Relaxed structures: C4H20B4Cl2N2O6

In C4H20B4Cl2N2O6 at 3 GPa, every Cl atom was replaced by F, Br or I. Each began in the structure of C4H20B4Cl2N2O6, and the atoms and the lattice relaxed at 3 GPa within its symmetry.

C4H20B4Cl2N2O6 (P-1), at 3 GPa, relaxed in r2SCAN+D3(BJ):
{"group": "P-1", "cell": {"a": 4.689, "b": 8.51, "c": 8.672, "alpha": 61.79, "beta": 80.49, "gamma": 86.11}, "sites": [["B", "2i", 0.1356, 0.0775, 0.5916], ["B", "2i", 0.2044, 0.871, 0.6071], ["C", "2i", 0.1274, 0.5663, 0.1126], ["C", "2i", 0.3314, 0.5769, 0.3479], ["Cl", "2i", 0.3067, 0.1092, 0.1053], ["H", "2i", 0.0029, 0.7382, 0.2222], ["H", "2i", 0.0303, 0.535, 0.794], ["H", "2i", 0.0461, 0.649, 0.9898], ["H", "2i", 0.211, 0.4535, 0.4335], ["H", "2i", 0.325, 0.7827, 0.0964], ["H", "2i", 0.3273, 0.5026, 0.091], ["H", "2i", 0.3402, 0.6564, 0.414], ["H", "2i", 0.3821, 0.0696, 0.7586], ["H", "2i", 0.4539, 0.4561, 0.6964], ["H", "2i", 0.4995, 0.207, 0.2365], ["N", "2i", 0.1879, 0.6798, 0.1901], ["O", "2i", 0.053, 0.8121, 0.5198], ["O", "2i", 0.2492, 0.1496, 0.6799], ["O", "2i", 0.395, 0.7505, 0.7013]]}

C4H20B4Cl2N2O6 (P-1), at 3 GPa, relaxed in r2SCAN+D3(BJ)-ATM+SOC:
{"group": "P-1", "cell": {"a": 4.702, "b": 8.516, "c": 8.689, "alpha": 61.8, "beta": 80.54, "gamma": 86.14}, "sites": [["B", "2i", 0.135, 0.0773, 0.5917], ["B", "2i", 0.2038, 0.8709, 0.607], ["C", "2i", 0.1274, 0.5668, 0.1127], ["C", "2i", 0.3312, 0.5773, 0.3476], ["Cl", "2i", 0.3082, 0.1093, 0.1058], ["H", "2i", 0.004, 0.7387, 0.2219], ["H", "2i", 0.0299, 0.5344, 0.7942], ["H", "2i", 0.046, 0.6496, 0.9901], ["H", "2i", 0.2109, 0.4541, 0.433], ["H", "2i", 0.325, 0.7829, 0.0965], ["H", "2i", 0.3265, 0.5032, 0.091], ["H", "2i", 0.3403, 0.6568, 0.4135], ["H", "2i", 0.3809, 0.0694, 0.7585], ["H", "2i", 0.4549, 0.4558, 0.6965], ["H", "2i", 0.4991, 0.7929, 0.7632], ["N", "2i", 0.1882, 0.6802, 0.19], ["O", "2i", 0.0528, 0.8123, 0.5196], ["O", "2i", 0.2482, 0.1493, 0.68], ["O", "2i", 0.3938, 0.7505, 0.701]]}

C4H20B4Cl2N2O6 (P-1), at 3 GPa, relaxed in HSE06+D3(BJ):
{"group": "P-1", "cell": {"a": 4.709, "b": 8.493, "c": 8.755, "alpha": 61.99, "beta": 80.36, "gamma": 85.72}, "sites": [["B", "2i", 0.1287, 0.0775, 0.5922], ["B", "2i", 0.2005, 0.8704, 0.6074], ["C", "2i", 0.1256, 0.5684, 0.1136], ["C", "2i", 0.3328, 0.5766, 0.3452], ["Cl", "2i", 0.3147, 0.1081, 0.1094], ["H", "2i", 0.0131, 0.7424, 0.2201], ["H", "2i", 0.0304, 0.5322, 0.793], ["H", "2i", 0.0396, 0.6518, 0.9937], ["H", "2i", 0.2054, 0.4576, 0.4321], ["H", "2i", 0.3217, 0.5031, 0.0889], ["H", "2i", 0.3333, 0.7803, 0.096], ["H", "2i", 0.3503, 0.6579, 0.4082], ["H", "2i", 0.3732, 0.0687, 0.7573], ["H", "2i", 0.4575, 0.4646, 0.6955], ["H", "2i", 0.4918, 0.7939, 0.7635], ["N", "2i", 0.1938, 0.6803, 0.1891], ["O", "2i", 0.056, 0.8117, 0.519], ["O", "2i", 0.2402, 0.1487, 0.6805], ["O", "2i", 0.3888, 0.7509, 0.702]]}

C4H20B4F2N2O6 (P-1), at 3 GPa, relaxed in r2SCAN+D3(BJ):
{"group": "P-1", "cell": {"a": 4.339, "b": 8.015, "c": 8.369, "alpha": 113.04, "beta": 91.26, "gamma": 90.33}, "sites": [["B", "2i", 0.0975, 0.6073, 0.6809], ["B", "2i", 0.2528, 0.6216, 0.4989], ["C", "2i", 0.0624, 0.0729, 0.6862], ["C", "2i", 0.296, 0.3334, 0.9171], ["F", "2i", 0.3769, 0.0857, 0.1705], ["H", "2i", 0.0015, 0.0679, 0.3503], ["H", "2i", 0.0078, 0.1487, 0.9515], ["H", "2i", 0.1235, 0.4118, 0.8829], ["H", "2i", 0.1367, 0.8508, 0.3258], ["H", "2i", 0.2456, 0.0879, 0.6064], ["H", "2i", 0.3458, 0.3908, 0.0552], ["H", "2i", 0.3536, 0.0639, 0.8786], ["H", "2i", 0.3789, 0.789, 0.8451], ["H", "2i", 0.4417, 0.1932, 0.3725], ["H", "2i", 0.498, 0.671, 0.1558], ["N", "2i", 0.1772, 0.1469, 0.8672], ["O", "2i", 0.1407, 0.5142, 0.3345], ["O", "2i", 0.2025, 0.7074, 0.8445], ["O", "2i", 0.4936, 0.733, 0.5051]]}

C4H20B4F2N2O6 (P-1), at 3 GPa, relaxed in rVV10:
{"group": "P-1", "cell": {"a": 4.458, "b": 8.116, "c": 8.341, "alpha": 114.13, "beta": 90.84, "gamma": 91.7}, "sites": [["B", "2i", 0.0976, 0.3922, 0.3198], ["B", "2i", 0.2437, 0.3842, 0.5084], ["C", "2i", 0.07, 0.9202, 0.3101], ["C", "2i", 0.3193, 0.6652, 0.0873], ["F", "2i", 0.3815, 0.8978, 0.8146], ["H", "2i", 0.0212, 0.9488, 0.665], ["H", "2i", 0.0311, 0.831, 0.0357], ["H", "2i", 0.1079, 0.1725, 0.6837], ["H", "2i", 0.1499, 0.5792, 0.1121], ["H", "2i", 0.251, 0.9309, 0.4039], ["H", "2i", 0.3649, 0.9371, 0.1274], ["H", "2i", 0.3759, 0.2166, 0.1604], ["H", "2i", 0.3769, 0.6086, 0.9494], ["H", "2i", 0.4528, 0.7928, 0.6105], ["H", "2i", 0.4845, 0.3198, 0.8272], ["N", "2i", 0.1947, 0.846, 0.1316], ["O", "2i", 0.1316, 0.4913, 0.672], ["O", "2i", 0.2028, 0.2934, 0.1561], ["O", "2i", 0.4774, 0.2797, 0.5116]]}

C4H20B4F2N2O6 (P-1), at 3 GPa, relaxed in r2SCAN+D3(BJ)-ATM+SOC:
{"group": "P-1", "cell": {"a": 4.349, "b": 8.035, "c": 8.376, "alpha": 113.02, "beta": 91.25, "gamma": 90.38}, "sites": [["B", "2i", 0.0972, 0.6073, 0.6807], ["B", "2i", 0.2523, 0.6214, 0.4988], ["C", "2i", 0.0624, 0.073, 0.6866], ["C", "2i", 0.2964, 0.3332, 0.9171], ["F", "2i", 0.3787, 0.0858, 0.171], ["H", "2i", 0.0012, 0.0673, 0.3496], ["H", "2i", 0.009, 0.149, 0.9519], ["H", "2i", 0.1238, 0.4114, 0.8833], ["H", "2i", 0.1363, 0.851, 0.3252], ["H", "2i", 0.2447, 0.088, 0.6067], ["H", "2i", 0.3471, 0.3904, 0.055], ["H", "2i", 0.3538, 0.0642, 0.8787], ["H", "2i", 0.3775, 0.7891, 0.8448], ["H", "2i", 0.443, 0.1935, 0.3729], ["H", "2i", 0.4988, 0.6711, 0.1562], ["N", "2i", 0.1777, 0.1471, 0.8675], ["O", "2i", 0.1404, 0.514, 0.3346], ["O", "2i", 0.2017, 0.7075, 0.8442], ["O", "2i", 0.4925, 0.7327, 0.505]]}

C4H20B4F2N2O6 (P-1), at 3 GPa, relaxed in HSE06+D3(BJ):
{"group": "P-1", "cell": {"a": 4.495, "b": 8.105, "c": 8.29, "alpha": 114.1, "beta": 90.89, "gamma": 91.99}, "sites": [["B", "2i", 0.0918, 0.3927, 0.32], ["B", "2i", 0.2396, 0.3867, 0.5101], ["C", "2i", 0.0662, 0.9165, 0.3043], ["C", "2i", 0.3237, 0.6672, 0.0902], ["F", "2i", 0.4015, 0.8943, 0.8099], ["H", "2i", 0.0346, 0.9576, 0.676], ["H", "2i", 0.0423, 0.8253, 0.0313], ["H", "2i", 0.1021, 0.1798, 0.6896], ["H", "2i", 0.153, 0.5775, 0.1056], ["H", "2i", 0.2407, 0.9364, 0.4031], ["H", "2i", 0.3611, 0.2167, 0.1634], ["H", "2i", 0.3643, 0.9366, 0.1292], ["H", "2i", 0.398, 0.6138, 0.9559], ["H", "2i", 0.4664, 0.7889, 0.6097], ["H", "2i", 0.4948, 0.3169, 0.8164], ["N", "2i", 0.1984, 0.8435, 0.1302], ["O", "2i", 0.1318, 0.4928, 0.6729], ["O", "2i", 0.1924, 0.2916, 0.1577], ["O", "2i", 0.4685, 0.2835, 0.5118]]}

C4H20B4Br2N2O6 (P-1), at 3 GPa, relaxed in r2SCAN+D3(BJ):
{"group": "P-1", "cell": {"a": 4.775, "b": 8.502, "c": 8.729, "alpha": 63.46, "beta": 80.06, "gamma": 86.14}, "sites": [["B", "2i", 0.142, 0.0784, 0.5882], ["B", "2i", 0.1939, 0.8702, 0.6062], ["Br", "2i", 0.2892, 0.1172, 0.1015], ["C", "2i", 0.1455, 0.557, 0.119], ["C", "2i", 0.3273, 0.5738, 0.3549], ["H", "2i", 0.0012, 0.7263, 0.2318], ["H", "2i", 0.0196, 0.5389, 0.7976], ["H", "2i", 0.0861, 0.6375, 0.9931], ["H", "2i", 0.2116, 0.4512, 0.4366], ["H", "2i", 0.3192, 0.7754, 0.1109], ["H", "2i", 0.3297, 0.6541, 0.4219], ["H", "2i", 0.3435, 0.4898, 0.1076], ["H", "2i", 0.3799, 0.0734, 0.7539], ["H", "2i", 0.4591, 0.4569, 0.6894], ["H", "2i", 0.4863, 0.7894, 0.7575], ["N", "2i", 0.1885, 0.6714, 0.2002], ["O", "2i", 0.0374, 0.8116, 0.5218], ["O", "2i", 0.2574, 0.1531, 0.6738], ["O", "2i", 0.3755, 0.748, 0.6978]]}

C4H20B4Br2N2O6 (P-1), at 3 GPa, relaxed in rVV10:
{"group": "P-1", "cell": {"a": 4.798, "b": 8.519, "c": 8.842, "alpha": 63.4, "beta": 80.32, "gamma": 86.18}, "sites": [["B", "2i", 0.1412, 0.0777, 0.5893], ["B", "2i", 0.1937, 0.8698, 0.6068], ["Br", "2i", 0.2912, 0.1176, 0.1008], ["C", "2i", 0.1445, 0.5573, 0.1181], ["C", "2i", 0.3258, 0.5722, 0.3556], ["H", "2i", 0.0006, 0.7271, 0.2308], ["H", "2i", 0.0212, 0.539, 0.7998], ["H", "2i", 0.0842, 0.6395, 0.9931], ["H", "2i", 0.2077, 0.4502, 0.4368], ["H", "2i", 0.3205, 0.7756, 0.1118], ["H", "2i", 0.3289, 0.6536, 0.4213], ["H", "2i", 0.3426, 0.49, 0.106], ["H", "2i", 0.3808, 0.073, 0.7546], ["H", "2i", 0.4609, 0.4605, 0.6866], ["H", "2i", 0.4855, 0.7871, 0.7597], ["N", "2i", 0.1884, 0.6712, 0.2002], ["O", "2i", 0.0391, 0.8115, 0.5209], ["O", "2i", 0.2565, 0.1534, 0.6745], ["O", "2i", 0.3747, 0.746, 0.6989]]}

C4H20B4Br2N2O6 (P-1), at 3 GPa, relaxed in r2SCAN+D3(BJ)-ATM+SOC:
{"group": "P-1", "cell": {"a": 4.792, "b": 8.51, "c": 8.747, "alpha": 63.44, "beta": 80.1, "gamma": 86.13}, "sites": [["B", "2i", 0.1415, 0.0782, 0.5882], ["B", "2i", 0.1932, 0.8701, 0.6062], ["Br", "2i", 0.2907, 0.1175, 0.102], ["C", "2i", 0.1456, 0.5575, 0.1191], ["C", "2i", 0.3273, 0.5744, 0.3545], ["H", "2i", 0.0019, 0.7266, 0.2317], ["H", "2i", 0.018, 0.5388, 0.7972], ["H", "2i", 0.085, 0.6378, 0.9937], ["H", "2i", 0.2127, 0.4517, 0.436], ["H", "2i", 0.3185, 0.7758, 0.1109], ["H", "2i", 0.3294, 0.6546, 0.4215], ["H", "2i", 0.3432, 0.4909, 0.1071], ["H", "2i", 0.3787, 0.0731, 0.7536], ["H", "2i", 0.4597, 0.4558, 0.6899], ["H", "2i", 0.4847, 0.7891, 0.7572], ["N", "2i", 0.1885, 0.6718, 0.2001], ["O", "2i", 0.0372, 0.8117, 0.5218], ["O", "2i", 0.2563, 0.1527, 0.6738], ["O", "2i", 0.3742, 0.7478, 0.6975]]}

C4H20B4Br2N2O6 (P-1), at 3 GPa, relaxed in HSE06+D3(BJ):
{"group": "P-1", "cell": {"a": 4.821, "b": 8.47, "c": 8.772, "alpha": 63.53, "beta": 79.97, "gamma": 85.87}, "sites": [["B", "2i", 0.1355, 0.078, 0.5895], ["B", "2i", 0.1894, 0.8692, 0.6065], ["Br", "2i", 0.2969, 0.116, 0.1067], ["C", "2i", 0.1411, 0.5604, 0.119], ["C", "2i", 0.3294, 0.5749, 0.3512], ["H", "2i", 0.0104, 0.7316, 0.2301], ["H", "2i", 0.0197, 0.5361, 0.7955], ["H", "2i", 0.0737, 0.6416, 0.9962], ["H", "2i", 0.2089, 0.4554, 0.4352], ["H", "2i", 0.3245, 0.7756, 0.1088], ["H", "2i", 0.3352, 0.4928, 0.1022], ["H", "2i", 0.3408, 0.6567, 0.4156], ["H", "2i", 0.3715, 0.072, 0.7537], ["H", "2i", 0.4628, 0.4624, 0.6916], ["H", "2i", 0.4769, 0.7889, 0.7574], ["N", "2i", 0.1928, 0.6736, 0.1984], ["O", "2i", 0.0392, 0.811, 0.5208], ["O", "2i", 0.2486, 0.1517, 0.6755], ["O", "2i", 0.3686, 0.7474, 0.698]]}

C4H20B4I2N2O6 (P-1), at 3 GPa, relaxed in r2SCAN+D3(BJ):
{"group": "P-1", "cell": {"a": 4.966, "b": 8.494, "c": 8.897, "alpha": 64.21, "beta": 80.81, "gamma": 86.71}, "sites": [["B", "2i", 0.1471, 0.0794, 0.584], ["B", "2i", 0.185, 0.8697, 0.6044], ["C", "2i", 0.1771, 0.5446, 0.1274], ["C", "2i", 0.3165, 0.5735, 0.364], ["H", "2i", 0.0052, 0.2939, 0.7612], ["H", "2i", 0.0231, 0.4441, 0.2018], ["H", "2i", 0.1312, 0.6203, 0.0007], ["H", "2i", 0.2174, 0.4472, 0.4412], ["H", "2i", 0.2973, 0.7721, 0.1275], ["H", "2i", 0.3016, 0.655, 0.4304], ["H", "2i", 0.3763, 0.4863, 0.1244], ["H", "2i", 0.3783, 0.0798, 0.7443], ["H", "2i", 0.4721, 0.7853, 0.7483], ["H", "2i", 0.4725, 0.4475, 0.6771], ["I", "2i", 0.2704, 0.1278, 0.0945], ["N", "2i", 0.1846, 0.6616, 0.2107], ["O", "2i", 0.0248, 0.8116, 0.5239], ["O", "2i", 0.2636, 0.1581, 0.6642], ["O", "2i", 0.359, 0.7454, 0.6909]]}

C4H20B4I2N2O6 (P-1), at 3 GPa, relaxed in rVV10:
{"group": "P-1", "cell": {"a": 4.973, "b": 8.512, "c": 8.994, "alpha": 64.49, "beta": 80.83, "gamma": 86.63}, "sites": [["B", "2i", 0.1465, 0.0792, 0.5848], ["B", "2i", 0.1856, 0.8698, 0.6046], ["C", "2i", 0.1697, 0.5442, 0.1276], ["C", "2i", 0.3159, 0.5705, 0.3647], ["H", "2i", 0.0064, 0.2923, 0.7596], ["H", "2i", 0.0122, 0.4455, 0.2008], ["H", "2i", 0.123, 0.622, 0.0022], ["H", "2i", 0.212, 0.4457, 0.4418], ["H", "2i", 0.2995, 0.7705, 0.1292], ["H", "2i", 0.3049, 0.6532, 0.43], ["H", "2i", 0.3682, 0.4834, 0.1232], ["H", "2i", 0.3806, 0.0807, 0.7442], ["H", "2i", 0.4718, 0.7845, 0.7505], ["H", "2i", 0.4733, 0.4543, 0.6757], ["I", "2i", 0.2739, 0.1265, 0.094], ["N", "2i", 0.1834, 0.6606, 0.2119], ["O", "2i", 0.0271, 0.8117, 0.5225], ["O", "2i", 0.2633, 0.1592, 0.6645], ["O", "2i", 0.3592, 0.7445, 0.6917]]}

C4H20B4I2N2O6 (P-1), at 3 GPa, relaxed in r2SCAN+D3(BJ)-ATM+SOC:
{"group": "P-1", "cell": {"a": 4.989, "b": 8.5, "c": 8.91, "alpha": 64.16, "beta": 80.91, "gamma": 86.73}, "sites": [["B", "2i", 0.1464, 0.0793, 0.5841], ["B", "2i", 0.1845, 0.8696, 0.6043], ["C", "2i", 0.1768, 0.5452, 0.1273], ["C", "2i", 0.3165, 0.5741, 0.3636], ["H", "2i", 0.0036, 0.293, 0.7619], ["H", "2i", 0.0238, 0.4447, 0.2019], ["H", "2i", 0.1304, 0.6208, 0.0008], ["H", "2i", 0.2173, 0.4481, 0.4409], ["H", "2i", 0.2975, 0.7727, 0.1271], ["H", "2i", 0.3024, 0.6558, 0.4295], ["H", "2i", 0.3751, 0.487, 0.1241], ["H", "2i", 0.3773, 0.0798, 0.744], ["H", "2i", 0.4707, 0.7854, 0.7481], ["H", "2i", 0.4737, 0.4474, 0.6772], ["I", "2i", 0.2713, 0.1279, 0.0949], ["N", "2i", 0.1851, 0.6623, 0.2103], ["O", "2i", 0.025, 0.8117, 0.5238], ["O", "2i", 0.2624, 0.1579, 0.6642], ["O", "2i", 0.3579, 0.7454, 0.6908]]}

C4H20B4I2N2O6 (P-1), at 3 GPa, relaxed in HSE06+D3(BJ):
{"group": "P-1", "cell": {"a": 4.988, "b": 8.46, "c": 8.909, "alpha": 64.36, "beta": 80.87, "gamma": 86.54}, "sites": [["B", "2i", 0.142, 0.0794, 0.5854], ["B", "2i", 0.1813, 0.8688, 0.6053], ["C", "2i", 0.1727, 0.5483, 0.1257], ["C", "2i", 0.3174, 0.5739, 0.3608], ["H", "2i", 0.0015, 0.7118, 0.2363], ["H", "2i", 0.02, 0.4479, 0.2006], ["H", "2i", 0.122, 0.6249, 0.0007], ["H", "2i", 0.2136, 0.4497, 0.4388], ["H", "2i", 0.3031, 0.7728, 0.1259], ["H", "2i", 0.3089, 0.6562, 0.4264], ["H", "2i", 0.3697, 0.4885, 0.1192], ["H", "2i", 0.3722, 0.0789, 0.7451], ["H", "2i", 0.465, 0.7855, 0.7499], ["H", "2i", 0.4745, 0.4524, 0.6787], ["I", "2i", 0.2744, 0.1255, 0.0976], ["N", "2i", 0.1879, 0.664, 0.2086], ["O", "2i", 0.0262, 0.8109, 0.5234], ["O", "2i", 0.2577, 0.1574, 0.6658], ["O", "2i", 0.3539, 0.7452, 0.6926]]}
